Relaxed structures: Te

In pure Te, one Te atom in 27 was replaced by Br, Sb or Bi. All runs used one cell of 27 atoms, in which the atoms and the lattice relaxed.

Br substituting for Te in Te (P3121), 1 in 27, relaxed in PBE (GPAW) (doubtful: the k-mesh, or the interpolation on it, may be too coarse):
27
Lattice="-6.9724 5.8475 -4.0078 6.8205 5.7232 -3.9378 0.0153 -5.8475 -8.0422" pbc="T T T"
Te -1.789 5.763 -12.992
Te 5.274 1.512 -12.195
Te -3.646 1.893 -11.909
Te 0.893 1.93 -11.744
Te 2.877 3.773 -10.759
Te -1.855 3.86 -10.812
Te 0.536 0.257 -9.459
Te 0.483 5.784 -9.099
Te -4.024 -0.033 -8.964
Te -4.046 5.779 -9.016
Te -1.422 1.957 -8.054
Te -5.86 1.962 -7.969
Te -1.375 7.68 -8.026
Te 3.361 1.854 -7.932
Br 0.349 -1.977 -7.378
Te 0.442 3.859 -6.99
Te 0.472 9.605 -7.007
Te 5.282 3.757 -6.9
Te -4.017 3.871 -6.872
Te -1.593 0.001 -5.061
Te 3.101 5.687 -4.986
Te -1.793 5.854 -4.933
Te -3.45 1.887 -3.976
Te 1.147 1.927 -3.916
Te -1.708 3.871 -2.873
Te 2.962 3.844 -2.775
Te 0.634 -0.063 -1.208

Sb substituting for Te in Te (P3121), 1 in 27, relaxed in PBE (GPAW) (doubtful: the k-mesh, or the interpolation on it, may be too coarse):
27
Lattice="-6.7678 5.7866 -3.9893 6.9054 5.9496 -3.9868 -0.0709 -5.7866 -7.8558" pbc="T T T"
Te -1.592 5.895 -12.974
Te 1.035 2.065 -11.931
Te -3.661 2.125 -11.766
Te 2.897 3.977 -10.882
Te -1.684 3.974 -10.843
Te -3.935 -0.008 -8.968
Te 0.702 5.886 -8.984
Te 0.661 0.005 -8.893
Te -3.826 5.824 -8.949
Te -1.175 1.996 -7.869
Te 3.326 2.055 -7.916
Te -1.133 7.852 -7.924
Te -1.242 -3.79 -7.794
Te -5.745 1.964 -7.841
Te 0.65 3.954 -6.859
Te 5.218 3.977 -6.931
Te 0.733 9.783 -6.907
Te -3.866 3.894 -6.803
Sb 0.656 -1.893 -6.704
Te -1.498 -0.124 -5.118
Te -1.645 5.834 -5.052
Te 2.916 5.886 -5.12
Te -6.135 5.792 -5.006
Te -3.46 1.954 -4.004
Te 1.062 2.009 -3.955
Te -1.656 3.894 -2.975
Te 2.893 3.973 -2.983

Bi substituting for Te in Te (P3121), 1 in 27, relaxed in PBE (GPAW) (doubtful: the k-mesh, or the interpolation on it, may be too coarse):
27
Lattice="-6.7735 5.8006 -3.9759 6.9402 5.9753 -4.0069 -0.0565 -5.8006 -7.854" pbc="T T T"
Te 1.077 2.091 -11.966
Te -3.598 2.118 -11.783
Te -1.648 3.995 -10.853
Te 2.939 3.996 -10.904
Te -3.925 0.002 -8.957
Te 5.197 0.119 -9.013
Te 0.725 5.904 -8.968
Te 0.675 0.051 -8.947
Te -3.806 5.835 -8.915
Te -1.158 2.006 -7.883
Te 3.352 2.067 -7.948
Te -1.09 7.883 -7.92
Te -1.27 -3.84 -7.824
Te -5.719 1.976 -7.811
Te 0.668 3.96 -6.856
Te 5.238 3.992 -6.942
Te 0.768 9.827 -6.914
Te -3.837 3.906 -6.76
Bi 0.692 -1.895 -6.672
Te -1.533 -0.107 -5.089
Te -1.609 5.825 -5.05
Te 2.911 5.896 -5.138
Te -6.148 5.806 -5.002
Te -3.47 1.987 -3.976
Te 1.078 2.009 -3.959
Te 2.901 3.99 -2.995
Te -1.635 3.906 -2.947
